Relaxed structures: NbMo7

In NbMo7, one Nb atom in 4 was replaced by V, Ta or W. All runs used one cell of 32 atoms, in which the atoms and the lattice relaxed.

V substituting for Nb in NbMo7 (P4/mmm), 1 in 4, relaxed in r2SCAN:
{"group": "I4/mmm", "cell": {"a": 8.929, "c": 12.635}, "sites": [["Mo", "4d", 0, 0.5, 0.25], ["Mo", "4e", 0, 0, 0.2483], ["Mo", "8f", 0.25, 0.25, 0.25], ["Mo", "8h", 0.2483, 0.2483, 0], ["Mo", "16n", 0, 0.2472, 0.1248], ["Mo", "16n", 0, 0.2506, 0.3734], ["Nb", "2b", 0, 0, 0.5], ["Nb", "4c", 0, 0.5, 0], ["V", "2a", 0, 0, 0]]}

V substituting for Nb in NbMo7 (P4/mmm), 1 in 4, relaxed in PBEsol:
{"group": "I4/mmm", "cell": {"a": 8.868, "c": 12.548}, "sites": [["Mo", "4d", 0, 0.5, 0.25], ["Mo", "4e", 0, 0, 0.2484], ["Mo", "8f", 0.25, 0.25, 0.25], ["Mo", "8h", 0.2483, 0.2483, 0], ["Mo", "16n", 0, 0.2473, 0.1247], ["Mo", "16n", 0, 0.2505, 0.3736], ["Nb", "2b", 0, 0, 0.5], ["Nb", "4c", 0, 0.5, 0], ["V", "2a", 0, 0, 0]]}

Ta substituting for Nb in NbMo7 (P4/mmm), 1 in 4, relaxed in r2SCAN:
{"group": "I4/mmm", "cell": {"a": 8.954, "c": 12.675}, "sites": [["Mo", "4d", 0, 0.5, 0.25], ["Mo", "4e", 0, 0, 0.2497], ["Mo", "8f", 0.25, 0.25, 0.25], ["Mo", "8h", 0.2496, 0.2496, 0], ["Mo", "16n", 0, 0.2499, 0.3738], ["Mo", "16n", 0, 0.2503, 0.1264], ["Nb", "2b", 0, 0, 0.5], ["Nb", "4c", 0, 0.5, 0], ["Ta", "2a", 0, 0, 0]]}

Ta substituting for Nb in NbMo7 (P4/mmm), 1 in 4, relaxed in PBEsol:
{"group": "I4/mmm", "cell": {"a": 8.893, "c": 12.587}, "sites": [["Mo", "4d", 0, 0.5, 0.25], ["Mo", "4e", 0, 0, 0.2498], ["Mo", "8f", 0.25, 0.25, 0.25], ["Mo", "8h", 0.2497, 0.2497, 0], ["Mo", "16n", 0, 0.2499, 0.3739], ["Mo", "16n", 0, 0.2504, 0.1263], ["Nb", "2b", 0, 0, 0.5], ["Nb", "4c", 0, 0.5, 0], ["Ta", "2a", 0, 0, 0]]}

W substituting for Nb in NbMo7 (P4/mmm), 1 in 4, relaxed in r2SCAN:
{"group": "I4/mmm", "cell": {"a": 8.947, "c": 12.657}, "sites": [["Mo", "4d", 0, 0.5, 0.25], ["Mo", "4e", 0, 0, 0.2492], ["Mo", "8f", 0.25, 0.25, 0.25], ["Mo", "8h", 0.2492, 0.2492, 0], ["Mo", "16n", 0, 0.2485, 0.1254], ["Mo", "16n", 0, 0.2506, 0.3735], ["Nb", "2b", 0, 0, 0.5], ["Nb", "4c", 0, 0.5, 0], ["W", "2a", 0, 0, 0]]}

W substituting for Nb in NbMo7 (P4/mmm), 1 in 4, relaxed in PBEsol:
{"group": "I4/mmm", "cell": {"a": 8.886, "c": 12.57}, "sites": [["Mo", "4d", 0, 0.5, 0.25], ["Mo", "4e", 0, 0, 0.2493], ["Mo", "8f", 0.25, 0.25, 0.25], ["Mo", "8h", 0.2493, 0.2493, 0], ["Mo", "16n", 0, 0.2487, 0.1254], ["Mo", "16n", 0, 0.2505, 0.3736], ["Nb", "2b", 0, 0, 0.5], ["Nb", "4c", 0, 0.5, 0], ["W", "2a", 0, 0, 0]]}
